Relaxed structures from a DFT study of Zn on Al's site in AlN (P63mc)

They can include metastable forms and reference structures, such as a clean host or a free molecule. Learned potentials proposed many of the starting structures, and made any amorphous part.

A periodic cell (Al31N32Zn, charge -1), relaxed in r2SCAN:
64
Lattice="7.7677 2.6908 -4.9791 -1.5535 8.0724 -4.9791 7.7677 2.6908 4.9791" pbc="T T T"
N 4.658 9.866 -8.052
N 7.77 9.861 -8.048
Al 3.106 8.974 -7.461
Al 6.212 8.97 -7.462
N 4.657 6.281 -5.559
N 7.764 6.382 -5.6
N 3.12 8.972 -5.562
N 6.208 8.984 -5.564
N 9.335 8.974 -5.561
N 10.876 11.644 -5.563
Al 0.003 7.181 -4.976
Al 3.103 7.178 -4.978
Al 6.22 7.179 -4.98
Al 9.31 7.173 -4.978
Al 4.66 9.87 -4.971
Al 7.772 9.859 -4.976
Al 10.876 9.865 -4.97
Al 12.423 12.568 -4.979
Zn 7.769 4.485 -4.946
N 1.557 4.485 -3.079
N 4.652 4.486 -3.071
N 10.88 4.484 -3.068
N 3.104 7.175 -3.076
N 6.209 7.181 -3.072
N 9.318 7.178 -3.072
N 12.419 7.184 -3.079
N 4.661 9.864 -3.079
N 7.765 9.859 -3.082
N 10.87 9.869 -3.068
N 13.97 9.87 -3.081
N 7.767 4.484 -2.932
Al -0.003 3.587 -2.478
Al 3.103 3.584 -2.483
Al 6.213 3.59 -2.478
Al 9.32 3.588 -2.476
Al 1.555 6.272 -2.481
Al 4.662 6.278 -2.489
Al 7.764 6.276 -2.478
Al 10.871 6.28 -2.484
Al 3.113 8.969 -2.482
Al 6.213 8.973 -2.483
Al 9.317 8.968 -2.481
Al 12.427 8.97 -2.479
N 1.645 0.842 -0.62
N 3.107 3.586 -0.582
N 6.196 3.584 -0.57
N 9.337 3.579 -0.569
N 13.888 6.23 -0.62
N 4.659 6.278 -0.588
N 7.762 6.293 -0.57
N 10.857 6.276 -0.586
N 6.213 8.97 -0.582
N 9.326 8.958 -0.582
Al 3.102 1.785 0.003
Al 4.653 4.486 0.007
Al 7.766 4.484 -0.019
Al 10.884 4.484 0.004
Al 6.209 7.18 0.005
Al 9.317 7.175 0.007
Al 12.425 7.168 0
N 7.766 4.486 1.886
N 10.879 4.488 1.898
Al 6.213 3.591 2.502
Al 9.319 3.588 2.5

A periodic cell (Al31N32Zn, charge +1, atomic moments summing to 1.5 μB), relaxed in r2SCAN:
64
Lattice="7.7677 2.6908 -4.9791 -1.5535 8.0724 -4.9791 7.7677 2.6908 4.9791" pbc="T T T"
N 4.659 9.866 -8.051
N 7.769 9.861 -8.051
Al 3.107 8.964 -7.46
Al 6.215 8.971 -7.465
N 4.653 6.281 -5.566
N 7.745 6.376 -5.589
N 3.127 8.968 -5.564
N 6.213 8.982 -5.563
N 9.319 8.971 -5.567
N 10.871 11.659 -5.567
Al 4.62 4.504 -4.965
Zn 7.799 4.463 -4.988
Al 3.102 7.178 -4.975
Al 6.176 7.198 -4.964
Al 9.345 7.176 -4.96
Al 4.661 9.869 -4.975
Al 7.766 9.865 -4.973
Al 10.879 9.863 -4.966
Al 12.437 12.536 -4.961
N 1.55 4.481 -3.07
N 4.651 4.49 -3.07
N 10.88 4.486 -3.072
N 3.104 7.177 -3.074
N 6.205 7.18 -3.07
N 9.32 7.176 -3.072
N 12.421 7.181 -3.078
N 4.662 9.871 -3.07
N 7.768 9.863 -3.072
N 10.871 9.868 -3.075
N 13.973 9.87 -3.077
N 7.768 4.484 -2.954
Al 3.103 3.584 -2.483
Al 6.178 3.573 -2.477
Al 9.353 3.569 -2.479
Al 1.556 6.276 -2.491
Al 4.653 6.282 -2.482
Al 7.762 6.316 -2.476
Al 10.873 6.277 -2.486
Al 3.11 8.968 -2.491
Al 6.215 8.974 -2.483
Al 9.325 8.971 -2.481
Al 12.421 8.972 -2.487
N 1.641 0.846 -0.594
N 3.108 3.583 -0.584
N 6.212 3.592 -0.576
N 9.323 3.586 -0.577
N 13.884 6.249 -0.61
N 4.657 6.28 -0.584
N 7.762 6.277 -0.575
N 10.861 6.273 -0.585
N 6.218 8.97 -0.583
N 9.331 8.953 -0.584
Al 3.138 1.791 0.009
Al 4.654 4.492 0.002
Al 7.768 4.483 0.006
Al 10.875 4.486 0.006
Al 6.204 7.177 0.002
Al 9.318 7.173 0.004
Al 7.784 9.841 0.009
N 7.771 4.483 1.909
N 10.877 4.485 1.907
Al 6.208 3.598 2.466
Al 9.326 3.584 2.488
Al 7.755 6.279 2.466

A periodic cell (Al31N32Zn, atomic moments summing to 0.7 μB), relaxed in r2SCAN:
64
Lattice="7.7677 2.6908 -4.9791 -1.5535 8.0724 -4.9791 7.7677 2.6908 4.9791" pbc="T T T"
N 4.659 9.859 -8.055
N 7.768 9.859 -8.051
Al 3.107 8.965 -7.462
Al 6.213 8.968 -7.463
N 4.657 6.279 -5.563
N 7.765 6.386 -5.573
N 3.124 8.971 -5.564
N 6.209 8.987 -5.564
N 9.329 8.982 -5.565
N 10.867 11.645 -5.565
Zn 7.765 4.485 -5.007
Al 3.104 7.177 -4.977
Al 6.204 7.191 -4.977
Al 9.325 7.19 -4.978
Al 4.662 9.871 -4.975
Al 7.769 9.864 -4.977
Al 10.873 9.866 -4.971
Al 12.417 12.546 -4.978
N 1.549 4.482 -3.074
N 4.649 4.489 -3.073
N 10.881 4.487 -3.071
N 3.103 7.177 -3.077
N 6.205 7.182 -3.073
N 9.325 7.18 -3.076
N 12.426 7.177 -3.076
N 4.66 9.87 -3.075
N 7.768 9.865 -3.074
N 10.876 9.865 -3.071
N 13.979 9.866 -3.076
N 7.768 4.484 -2.938
Al -0.003 3.59 -2.475
Al 3.101 3.585 -2.485
Al 6.18 3.569 -2.489
Al 9.353 3.569 -2.482
Al 1.556 6.275 -2.484
Al 4.655 6.282 -2.487
Al 7.766 6.316 -2.488
Al 10.875 6.28 -2.484
Al 3.111 8.967 -2.484
Al 6.212 8.975 -2.485
Al 9.325 8.971 -2.483
Al 12.428 8.969 -2.482
N 1.65 0.841 -0.591
N 3.109 3.589 -0.584
N 6.211 3.593 -0.582
N 9.319 3.589 -0.578
N 13.886 6.226 -0.595
N 4.659 6.279 -0.585
N 7.761 6.276 -0.582
N 10.855 6.274 -0.585
N 6.213 8.966 -0.584
N 9.329 8.953 -0.586
Al 3.124 1.794 0.005
Al 4.655 4.49 0.003
Al 7.765 4.485 0.014
Al 10.878 4.484 0.002
Al 6.207 7.177 0.003
Al 9.317 7.172 0.004
Al 12.409 7.175 0.002
Al 7.776 9.85 0.004
N 7.766 4.485 1.915
N 10.875 4.484 1.905
Al 6.21 3.588 2.504
Al 9.323 3.586 2.501

A periodic cell (Al77N78Zn, charge -1), relaxed in r2SCAN:
156
Lattice="10.8748 2.6908 4.9791 6.2141 5.3816 -9.9581 -1.5535 8.0724 9.9581" pbc="T T T"
Al 7.765 6.283 -7.448
N 10.876 6.278 -5.559
N 4.645 6.269 -5.539
N 7.782 6.272 -5.538
Al 4.655 4.482 -4.967
Al 7.768 4.485 -4.967
Al 6.212 7.178 -4.996
Al 9.324 7.176 -4.967
Al 12.432 7.178 -4.975
N 4.662 4.481 -3.067
N 7.769 4.48 -3.067
N 6.215 7.176 -3.081
N 9.327 7.178 -3.067
N 12.429 7.176 -3.073
N 15.533 7.172 -3.065
N 7.771 9.868 -3.067
N 10.872 9.87 -3.07
N 13.977 9.868 -3.065
Al 3.103 3.585 -2.479
Al 6.214 3.586 -2.48
Al 4.662 6.279 -2.49
Al 7.767 6.28 -2.492
Al 10.879 6.277 -2.483
Al 13.984 6.279 -2.486
Al 6.214 8.969 -2.489
Al 9.322 8.971 -2.479
Al 12.43 8.972 -2.484
Al 15.537 8.971 -2.47
N 1.657 0.839 -0.616
N 3.11 3.589 -0.58
N 6.216 3.586 -0.582
N 4.664 6.28 -0.586
N 7.767 6.28 -0.592
N 10.877 6.276 -0.586
N 13.98 6.276 -0.588
N 6.215 8.967 -0.584
N 9.324 8.966 -0.582
N 12.425 8.97 -0.583
N 7.777 11.643 -0.576
N 4.663 11.66 -0.58
N 10.877 11.658 -0.579
N 13.982 11.66 -0.577
Al 3.108 1.786 0.009
Al 4.659 4.483 0.005
Al 7.768 4.487 0.003
Al 10.877 4.483 0.016
Al 3.112 7.18 0.005
Al 6.216 7.174 0.005
Al 9.322 7.172 0.003
Al 12.43 7.175 0.005
Al 4.663 9.872 0.005
Al 7.771 9.861 0.008
Al 10.874 9.864 0.011
Al 13.978 9.864 0.013
Al 6.222 12.564 0.009
Al 9.32 12.559 0.008
Al 12.43 12.557 0.01
N 3.113 1.796 1.917
N 1.555 4.489 1.913
N 4.66 4.488 1.906
N 7.762 4.491 1.893
N 10.875 4.485 1.905
N 3.109 7.178 1.905
N 6.212 7.176 1.905
N 9.313 7.177 1.893
N 12.434 7.178 1.895
N 4.66 9.866 1.906
N 7.764 9.865 1.908
N 10.873 9.863 1.911
N 13.979 9.869 1.913
N 6.215 12.555 1.917
N 9.321 12.557 1.91
N 12.426 12.555 1.909
N 15.532 12.559 1.914
N -0.001 1.795 2.061
Al 3.103 3.589 2.496
Al 6.216 3.594 2.501
Al 9.317 3.587 2.511
Al 1.555 6.277 2.495
Al 4.66 6.279 2.499
Al 7.77 6.277 2.498
Al 10.874 6.283 2.51
Al 3.107 8.97 2.496
Al 6.212 8.969 2.498
Al 9.317 8.964 2.501
Al 12.429 8.965 2.503
Al 4.659 11.665 2.496
Al 7.764 11.661 2.497
Al 10.872 11.658 2.497
Al 13.981 11.661 2.501
Al 9.322 14.355 2.498
Al 12.434 14.352 2.503
N 9.218 3.53 4.361
N -0.002 3.607 4.419
N 3.1 3.589 4.4
N 6.192 3.591 4.399
N 1.557 6.283 4.396
N 4.657 6.281 4.399
N 7.761 6.281 4.397
N 10.874 6.397 4.36
N 3.107 8.971 4.394
N 6.211 8.97 4.399
N 9.308 8.983 4.399
N 12.439 8.986 4.4
N 4.66 11.662 4.4
N 7.765 11.662 4.399
N 10.872 11.656 4.396
N 13.984 11.664 4.4
N 12.421 14.333 4.4
Al 1.55 4.49 4.992
Al 4.652 4.485 4.987
Al 7.767 4.476 4.986
Zn 10.875 4.486 5.012
Al 3.106 7.18 4.989
Al 6.215 7.174 4.987
Al 9.327 7.177 4.986
Al 12.42 7.178 4.986
Al 1.552 9.867 4.984
Al 4.658 9.868 4.986
Al 7.764 9.871 4.987
Al 10.873 9.86 4.983
Al 9.32 12.557 4.983
Al 12.424 12.552 4.987
Al 13.976 15.254 4.986
N 0.001 7.168 6.876
N 3.105 7.178 6.89
N 6.212 7.176 6.888
N 9.316 7.179 6.892
N 1.559 9.87 6.874
N 4.662 9.866 6.885
N 7.765 9.868 6.886
N 10.874 9.865 6.885
N 9.322 12.556 6.882
N 12.426 12.553 6.886
Al 1.55 6.28 7.485
Al 4.659 6.28 7.48
Al 7.77 6.277 7.477
Al 10.873 6.277 7.488
Al 0.004 8.967 7.491
Al 3.105 8.975 7.483
Al 6.214 8.969 7.477
Al 9.32 8.966 7.473
Al 7.77 11.66 7.478
Al 10.873 11.657 7.475
N 3.129 8.971 9.381
N 6.22 8.968 9.375
N 9.322 8.972 9.371
N 7.768 11.661 9.374
N 10.875 11.658 9.371
Al 9.32 7.181 9.972
Al 4.67 9.866 9.971
Al 7.772 9.867 9.965
Al 10.875 9.865 9.964
N 4.666 9.87 11.871
N 7.769 9.86 11.854
Al 9.322 8.975 12.459

A periodic cell (Al31N32Zn, charge +1, net moment 2 μB), relaxed in HSE06:
64
Lattice="7.7677 2.6908 -4.9791 -1.5535 8.0724 -4.9791 7.7677 2.6908 4.9791" pbc="T T T"
N 4.661 9.865 -8.048
N 7.771 9.858 -8.05
Al 3.105 8.964 -7.46
Al 6.217 8.97 -7.458
N 4.65 6.283 -5.561
N 7.74 6.384 -5.588
N 3.127 8.968 -5.564
N 6.211 8.977 -5.561
N 9.319 8.966 -5.566
N 10.876 11.661 -5.566
Zn 7.842 4.437 -5.044
Al 4.611 4.511 -4.955
Al 0.019 7.149 -4.969
Al 3.099 7.18 -4.972
Al 6.164 7.203 -4.954
Al 4.662 9.868 -4.976
Al 7.764 9.859 -4.973
Al 10.877 9.865 -4.965
Al 9.355 7.182 -4.949
Al 12.437 12.525 -4.949
N 1.544 4.477 -3.073
N 4.642 4.49 -3.065
N 10.884 4.485 -3.07
N 3.101 7.178 -3.071
N 6.2 7.188 -3.065
N 9.321 7.175 -3.069
N 12.419 7.182 -3.078
N 4.662 9.878 -3.073
N 7.769 9.861 -3.077
N 10.872 9.867 -3.073
N 13.97 9.87 -3.078
N 7.755 4.491 -2.946
Al 3.093 3.581 -2.48
Al 6.156 3.566 -2.471
Al 9.37 3.559 -2.483
Al 1.556 6.269 -2.487
Al 4.649 6.284 -2.475
Al 7.757 6.338 -2.47
Al 10.875 6.275 -2.479
Al 3.116 8.97 -2.488
Al 6.212 8.984 -2.48
Al 9.325 8.973 -2.481
Al 12.421 8.973 -2.482
N 1.661 0.835 -0.604
N 3.106 3.582 -0.581
N 6.209 3.592 -0.579
N 9.326 3.585 -0.587
N 4.654 6.282 -0.581
N 7.76 6.278 -0.578
N 10.865 6.277 -0.582
N 13.877 6.25 -0.608
N 6.217 8.973 -0.581
N 9.332 8.952 -0.584
Al 3.14 1.789 0.011
Al 4.651 4.493 0.003
Al 7.77 4.481 -0.003
Al 10.88 4.49 0.006
Al 6.201 7.179 0.002
Al 9.319 7.173 0.002
N 7.774 4.481 1.905
N 10.879 4.486 1.902
Al 6.207 3.601 2.45
Al 7.752 6.278 2.448
Al 9.339 3.577 2.486

A periodic cell (Al31N32Zn, charge -1), relaxed in HSE06:
64
Lattice="7.7677 2.6908 -4.9791 -1.5535 8.0724 -4.9791 7.7677 2.6908 4.9791" pbc="T T T"
N 4.655 9.868 -8.052
N 7.77 9.865 -8.052
Al 3.107 8.971 -7.46
Al 6.212 8.976 -7.464
N 4.658 6.279 -5.562
N 7.763 6.396 -5.603
N 3.127 8.966 -5.562
N 6.207 8.987 -5.567
N 9.333 8.981 -5.564
N 10.871 11.644 -5.562
Zn 7.767 4.485 -4.954
Al 0.011 7.178 -4.981
Al 3.106 7.174 -4.977
Al 6.218 7.184 -4.979
Al 9.309 7.18 -4.98
Al 4.661 9.871 -4.969
Al 7.77 9.862 -4.975
Al 10.876 9.866 -4.971
Al 12.42 12.563 -4.979
N 1.559 4.489 -3.077
N 4.659 4.484 -3.072
N 10.876 4.483 -3.074
N 3.107 7.176 -3.076
N 6.212 7.176 -3.071
N 9.318 7.177 -3.074
N 12.413 7.183 -3.081
N 4.659 9.857 -3.077
N 7.766 9.855 -3.082
N 10.871 9.867 -3.07
N 13.967 9.875 -3.079
N 7.767 4.485 -2.926
Al -0.004 3.593 -2.479
Al 3.106 3.589 -2.484
Al 6.218 3.59 -2.471
Al 9.318 3.589 -2.471
Al 1.554 6.278 -2.483
Al 4.662 6.276 -2.489
Al 7.767 6.274 -2.471
Al 10.869 6.275 -2.484
Al 3.106 8.97 -2.481
Al 6.214 8.969 -2.485
Al 9.318 8.966 -2.482
Al 12.427 8.969 -2.481
N 1.656 0.838 -0.626
N 3.103 3.587 -0.584
N 6.198 3.586 -0.565
N 9.331 3.58 -0.566
N 13.878 6.221 -0.624
N 4.66 6.278 -0.587
N 7.759 6.294 -0.565
N 10.856 6.275 -0.587
N 6.214 8.972 -0.585
N 9.332 8.951 -0.584
Al 3.11 1.784 -0.002
Al 4.651 4.484 0.006
Al 7.766 4.487 -0.008
Al 10.877 4.483 0.003
Al 6.208 7.183 0.008
Al 9.317 7.17 0.01
Al 12.424 7.165 -0.001
N 7.765 4.485 1.9
N 10.884 4.492 1.897
Al 6.206 3.586 2.5
Al 9.327 3.585 2.496

A periodic cell (Al31N32Zn, net moment 1 μB), relaxed in HSE06:
64
Lattice="7.7677 2.6908 -4.9791 -1.5535 8.0724 -4.9791 7.7677 2.6908 4.9791" pbc="T T T"
N 4.655 9.858 -8.056
N 7.771 9.855 -8.051
Al 3.103 8.963 -7.46
Al 6.212 8.968 -7.461
N 4.658 6.279 -5.562
N 7.764 6.391 -5.574
N 3.126 8.97 -5.564
N 6.208 8.986 -5.565
N 9.331 8.98 -5.565
N 10.869 11.644 -5.565
Zn 7.766 4.485 -5.077
Al 3.105 7.176 -4.978
Al 6.205 7.191 -4.978
Al 9.324 7.188 -4.978
Al 4.664 9.869 -4.975
Al 7.769 9.858 -4.978
Al 10.873 9.866 -4.972
Al 12.417 12.548 -4.979
N 1.549 4.481 -3.078
N 4.645 4.489 -3.073
N 10.886 4.486 -3.071
N 3.103 7.176 -3.078
N 6.202 7.187 -3.074
N 9.325 7.184 -3.076
N 12.422 7.179 -3.079
N 4.66 9.871 -3.078
N 7.767 9.864 -3.079
N 10.874 9.866 -3.072
N 13.974 9.869 -3.079
N 7.767 4.485 -2.899
Al -0.006 3.598 -2.477
Al 3.095 3.584 -2.484
Al 6.158 3.557 -2.483
Al 9.374 3.556 -2.478
Al 1.558 6.269 -2.483
Al 4.655 6.281 -2.485
Al 7.765 6.342 -2.483
Al 10.874 6.279 -2.482
Al 3.117 8.967 -2.483
Al 6.21 8.98 -2.483
Al 9.324 8.974 -2.482
Al 12.426 8.969 -2.482
N 1.652 0.839 -0.594
N 3.108 3.587 -0.584
N 6.21 3.593 -0.585
N 9.322 3.587 -0.581
N 13.883 6.225 -0.596
N 4.657 6.279 -0.586
N 7.76 6.278 -0.584
N 10.856 6.274 -0.586
N 6.214 8.967 -0.584
N 9.329 8.951 -0.585
Al 3.124 1.79 0.004
Al 4.652 4.492 0.003
Al 7.766 4.485 0.01
Al 10.882 4.486 0.002
Al 6.203 7.178 0.003
Al 9.32 7.17 0.004
Al 12.409 7.173 0.001
Al 7.778 9.852 0.003
N 7.765 4.486 1.913
N 10.876 4.485 1.901
Al 6.202 3.587 2.502
Al 9.328 3.583 2.5

A periodic cell (Al31N32Zn, charge +1, net moment 2 μB), relaxed in DD-RSH-CAM:
64
Lattice="7.7677 2.6908 -4.9791 -1.5535 8.0724 -4.9791 7.7677 2.6908 4.9791" pbc="T T T"
N 7.769 9.858 -8.053
N 4.658 9.867 -8.045
Al 3.103 8.962 -7.457
Al 6.215 8.969 -7.459
N 4.649 6.284 -5.561
N 7.74 6.411 -5.596
N 3.134 8.969 -5.562
N 6.211 8.98 -5.564
N 9.321 8.965 -5.566
N 10.877 11.661 -5.565
Zn 7.853 4.43 -5.062
Al 4.604 4.513 -4.953
Al 3.096 7.181 -4.974
Al 6.158 7.209 -4.952
Al 4.664 9.869 -4.973
Al 7.766 9.858 -4.974
Al 10.875 9.865 -4.968
Al 9.361 7.188 -4.944
Al 12.435 12.518 -4.945
N 1.546 4.481 -3.073
N 4.641 4.49 -3.065
N 10.882 4.486 -3.074
N 3.101 7.178 -3.074
N 6.199 7.188 -3.065
N 9.319 7.176 -3.066
N 12.419 7.183 -3.08
N 4.66 9.874 -3.072
N 7.769 9.856 -3.082
N 10.871 9.868 -3.075
N 13.97 9.87 -3.08
N 7.751 4.494 -2.917
Al 3.092 3.58 -2.48
Al 6.151 3.565 -2.461
Al 9.378 3.554 -2.477
Al 1.556 6.272 -2.487
Al 4.648 6.285 -2.476
Al 7.755 6.344 -2.461
Al 10.875 6.276 -2.48
Al 3.114 8.97 -2.486
Al 6.212 8.985 -2.48
Al 9.325 8.975 -2.478
Al 12.42 8.974 -2.483
N 1.678 0.825 -0.618
N 3.105 3.582 -0.581
N 6.209 3.593 -0.573
N 9.323 3.586 -0.587
N 13.855 6.238 -0.614
N 4.654 6.282 -0.584
N 7.76 6.28 -0.573
N 10.863 6.274 -0.585
N 9.333 8.945 -0.583
N 6.217 8.973 -0.581
Al 3.142 1.785 0.005
Al 4.65 4.495 0.003
Al 7.771 4.482 0.004
Al 10.88 4.489 0.005
Al 6.199 7.179 0.003
Al 9.32 7.17 0.006
Al 7.792 9.84 0.005
N 7.774 4.48 1.917
N 10.884 4.488 1.896
Al 6.203 3.597 2.443
Al 7.754 6.283 2.439
Al 9.351 3.571 2.482

A periodic cell (Al31N32Zn, charge -1), relaxed in DD-RSH-CAM:
64
Lattice="7.7677 2.6908 -4.9791 -1.5535 8.0724 -4.9791 7.7677 2.6908 4.9791" pbc="T T T"
N 4.655 9.869 -8.053
N 7.77 9.867 -8.053
Al 3.108 8.971 -7.46
Al 6.213 8.978 -7.464
N 4.661 6.277 -5.562
N 7.763 6.407 -5.605
N 3.131 8.965 -5.563
N 6.207 8.99 -5.567
N 9.333 8.984 -5.565
N 10.868 11.643 -5.563
Zn 7.767 4.485 -4.959
Al 0.015 7.176 -4.982
Al 3.108 7.173 -4.977
Al 6.218 7.189 -4.98
Al 9.309 7.185 -4.982
Al 4.661 9.872 -4.968
Al 7.769 9.864 -4.975
Al 10.876 9.866 -4.972
Al 12.416 12.56 -4.981
N 1.56 4.49 -3.077
N 4.66 4.484 -3.073
N 10.874 4.482 -3.075
N 3.108 7.176 -3.076
N 6.212 7.175 -3.071
N 9.317 7.176 -3.075
N 12.411 7.183 -3.081
N 4.659 9.855 -3.077
N 7.766 9.853 -3.082
N 10.872 9.867 -3.07
N 13.966 9.877 -3.079
N 7.767 4.486 -2.92
Al -0.004 3.597 -2.479
Al 3.107 3.589 -2.485
Al 6.219 3.591 -2.468
Al 9.316 3.59 -2.467
Al 1.554 6.279 -2.484
Al 4.662 6.275 -2.489
Al 7.767 6.273 -2.467
Al 10.867 6.274 -2.484
Al 3.105 8.969 -2.482
Al 6.214 8.968 -2.485
Al 9.319 8.965 -2.483
Al 12.427 8.969 -2.481
N 1.666 0.832 -0.628
N 3.102 3.587 -0.584
N 6.198 3.587 -0.562
N 9.329 3.581 -0.564
N 13.869 6.215 -0.626
N 4.66 6.278 -0.587
N 7.758 6.294 -0.562
N 10.853 6.273 -0.588
N 9.335 8.948 -0.585
N 6.214 8.973 -0.585
Al 3.114 1.782 -0.004
Al 4.65 4.484 0.006
Al 7.765 4.487 -0.003
Al 10.875 4.483 0.004
Al 6.207 7.184 0.009
Al 9.316 7.169 0.011
Al 12.42 7.163 -0.002
N 7.764 4.485 1.907
N 10.886 4.493 1.897
Al 6.202 3.584 2.5
Al 9.33 3.583 2.496

A periodic cell (Al31N32Zn, net moment 1 μB), relaxed in DD-RSH-CAM:
64
Lattice="7.7677 2.6908 -4.9791 -1.5535 8.0724 -4.9791 7.7677 2.6908 4.9791" pbc="T T T"
N 4.655 9.864 -8.052
N 7.772 9.858 -8.05
Al 3.106 8.961 -7.46
Al 6.212 8.971 -7.463
N 4.66 6.279 -5.564
N 7.763 6.404 -5.587
N 3.126 8.969 -5.564
N 6.207 8.988 -5.567
N 9.333 8.98 -5.565
N 10.871 11.644 -5.565
Zn 7.767 4.484 -5.155
Al 3.107 7.174 -4.978
Al 6.207 7.193 -4.979
Al 9.319 7.188 -4.976
Al 4.662 9.865 -4.971
Al 7.77 9.856 -4.975
Al 10.874 9.866 -4.974
Al 12.416 12.55 -4.976
N 1.554 4.486 -3.079
N 4.647 4.484 -3.073
N 10.883 4.484 -3.072
N 3.107 7.176 -3.078
N 6.206 7.185 -3.072
N 9.32 7.18 -3.073
N 12.417 7.181 -3.081
N 4.659 9.864 -3.079
N 7.769 9.858 -3.081
N 10.873 9.866 -3.073
N 13.971 9.872 -3.081
N 7.766 4.485 -2.849
Al -0.005 3.609 -2.483
Al 3.095 3.584 -2.484
Al 6.149 3.555 -2.465
Al 9.383 3.551 -2.464
Al 1.562 6.272 -2.483
Al 4.657 6.279 -2.487
Al 10.872 6.279 -2.483
Al 7.763 6.35 -2.465
Al 3.115 8.966 -2.483
Al 6.211 8.98 -2.484
Al 9.327 8.973 -2.481
Al 12.426 8.97 -2.483
N 1.664 0.832 -0.609
N 3.104 3.587 -0.586
N 6.207 3.591 -0.575
N 9.323 3.585 -0.575
N 13.87 6.218 -0.607
N 4.659 6.279 -0.589
N 7.76 6.283 -0.575
N 10.855 6.273 -0.588
N 6.213 8.972 -0.586
N 9.329 8.951 -0.585
Al 3.122 1.788 0.001
Al 4.647 4.491 0.006
Al 7.766 4.486 0.018
Al 10.883 4.486 0.003
Al 6.201 7.183 0.006
Al 9.323 7.172 0.008
Al 12.409 7.173 0
Al 7.78 9.854 0.002
N 7.764 4.485 1.926
N 10.883 4.487 1.897
Al 6.191 3.579 2.496
Al 9.34 3.577 2.492
